Relaxed structures: Ba2Ca2Cd2AsPBi2

In Ba2Ca2Cd2AsPBi2, every Cd atom was replaced by Zn or Hg. Each began in the structure of Ba2Ca2Cd2AsPBi2, and the atoms and the lattice relaxed within its symmetry.

Ba2Ca2Cd2AsPBi2 (Cm), relaxed in SOGGA (VASP) (doubtful: the result may have an error that comes from the set-up or the analysis):
{"group": "Cm", "cell": {"a": 18.428, "b": 4.514, "c": 7.151, "beta": 90.2}, "sites": [["As", "2a", 0.4467, 0, 0.487], ["Ba", "2a", 0.1848, 0, 0.9996], ["Ba", "2a", 0.314, 0.5, 0.5011], ["Bi", "2a", 0.1702, 0, 0.4897], ["Bi", "2a", 0.3292, 0.5, 0.9922], ["Ca", "2a", 0.0203, 0, 0.7048], ["Ca", "2a", 0.4813, 0.5, 0.2002], ["Cd", "2a", 0.0892, 0.5, 0.3555], ["Cd", "2a", 0.4124, 0, 0.8671], ["P", "2a", 0.0518, 0.5, 0.9897]]}

Ba2Ca2Zn2AsPBi2 (Cm), relaxed in SOGGA (VASP) (doubtful: the result may have an error that comes from the set-up or the analysis):
{"group": "Cm", "cell": {"a": 18.019, "b": 4.428, "c": 7.052, "beta": 90.23}, "sites": [["As", "2a", 0.4477, 0, 0.4994], ["Ba", "2a", 0.1876, 0, 0.9906], ["Ba", "2a", 0.3109, 0.5, 0.4908], ["Bi", "2a", 0.1614, 0, 0.473], ["Bi", "2a", 0.3379, 0.5, 0.9755], ["Ca", "2a", 0.0169, 0, 0.7174], ["Ca", "2a", 0.4843, 0.5, 0.2129], ["P", "2a", 0.0507, 0.5, 0.0018], ["Zn", "2a", 0.0833, 0.5, 0.3541], ["Zn", "2a", 0.4193, 0, 0.8714]]}

Ba2Ca2Hg2AsPBi2 (Cm), relaxed in PBEsol (VASP) (doubtful: the result may have an error that comes from the set-up or the analysis):
{"group": "Cm", "cell": {"a": 18.579, "b": 4.495, "c": 7.19, "beta": 90.28}, "sites": [["As", "2a", 0.4461, 0, 0.4823], ["Ba", "2a", 0.1833, 0, 0.006], ["Ba", "2a", 0.3153, 0.5, 0.5075], ["Bi", "2a", 0.1701, 0, 0.4968], ["Bi", "2a", 0.3291, 0.5, 0.9987], ["Ca", "2a", 0.0195, 0, 0.703], ["Ca", "2a", 0.4819, 0.5, 0.198], ["Hg", "2a", 0.0907, 0.5, 0.3483], ["Hg", "2a", 0.4114, 0, 0.8615], ["P", "2a", 0.0525, 0.5, 0.9848]]}

Ba2Ca2Hg2AsPBi2 (Cm), relaxed in SOGGA (VASP) (doubtful: the result may have an error that comes from the set-up or the analysis):
{"group": "Cm", "cell": {"a": 18.489, "b": 4.482, "c": 7.151, "beta": 90.3}, "sites": [["As", "2a", 0.4461, 0, 0.4819], ["Ba", "2a", 0.1832, 0, 0.0061], ["Ba", "2a", 0.3153, 0.5, 0.5077], ["Bi", "2a", 0.1702, 0, 0.4966], ["Bi", "2a", 0.329, 0.5, 0.9987], ["Ca", "2a", 0.0194, 0, 0.7032], ["Ca", "2a", 0.4821, 0.5, 0.1982], ["Hg", "2a", 0.0906, 0.5, 0.3483], ["Hg", "2a", 0.4115, 0, 0.8619], ["P", "2a", 0.0525, 0.5, 0.9844]]}

Ba2Ca2Zn2AsPBi2 (Cm), held on the lattice of Ba2Ca2Cd2AsPBi2, relaxed in r2SCAN (VASP) (doubtful: the result may have an error that comes from the set-up or the analysis):
{"group": "Cm", "cell": {"a": 18.762, "b": 4.578, "c": 7.294, "beta": 90.18}, "sites": [["As", "2a", 0.4488, 0, 0.5041], ["Ba", "2a", 0.1875, 0, 0.9893], ["Ba", "2a", 0.3114, 0.5, 0.4892], ["Bi", "2a", 0.158, 0, 0.4692], ["Bi", "2a", 0.3413, 0.5, 0.9725], ["Ca", "2a", 0.0161, 0, 0.7156], ["Ca", "2a", 0.4846, 0.5, 0.2127], ["P", "2a", 0.0496, 0.5, 0.0063], ["Zn", "2a", 0.0814, 0.5, 0.3543], ["Zn", "2a", 0.4212, 0, 0.8737]]}

Ba2Ca2Zn2AsPBi2 (Cm), held on the lattice of Ba2Ca2Cd2AsPBi2, relaxed in PBEsol (VASP) (doubtful: the result may have an error that comes from the set-up or the analysis):
{"group": "Cm", "cell": {"a": 18.506, "b": 4.526, "c": 7.186, "beta": 90.2}, "sites": [["As", "2a", 0.4482, 0, 0.5022], ["Ba", "2a", 0.1872, 0, 0.9904], ["Ba", "2a", 0.3115, 0.5, 0.4903], ["Bi", "2a", 0.1593, 0, 0.4711], ["Bi", "2a", 0.3401, 0.5, 0.9742], ["Ca", "2a", 0.0162, 0, 0.716], ["Ca", "2a", 0.4848, 0.5, 0.2122], ["P", "2a", 0.0501, 0.5, 0.0045], ["Zn", "2a", 0.082, 0.5, 0.3538], ["Zn", "2a", 0.4206, 0, 0.8724]]}

Ba2Ca2Zn2AsPBi2 (Cm), held on the lattice of Ba2Ca2Cd2AsPBi2, relaxed in SOGGA (VASP) (doubtful: the result may have an error that comes from the set-up or the analysis):
{"group": "Cm", "cell": {"a": 18.427, "b": 4.514, "c": 7.151, "beta": 90.2}, "sites": [["As", "2a", 0.4482, 0, 0.5018], ["Ba", "2a", 0.1872, 0, 0.9902], ["Ba", "2a", 0.3115, 0.5, 0.4901], ["Bi", "2a", 0.1593, 0, 0.4711], ["Bi", "2a", 0.34, 0.5, 0.974], ["Ca", "2a", 0.0161, 0, 0.7167], ["Ca", "2a", 0.485, 0.5, 0.2128], ["P", "2a", 0.0501, 0.5, 0.0042], ["Zn", "2a", 0.082, 0.5, 0.3538], ["Zn", "2a", 0.4206, 0, 0.8724]]}
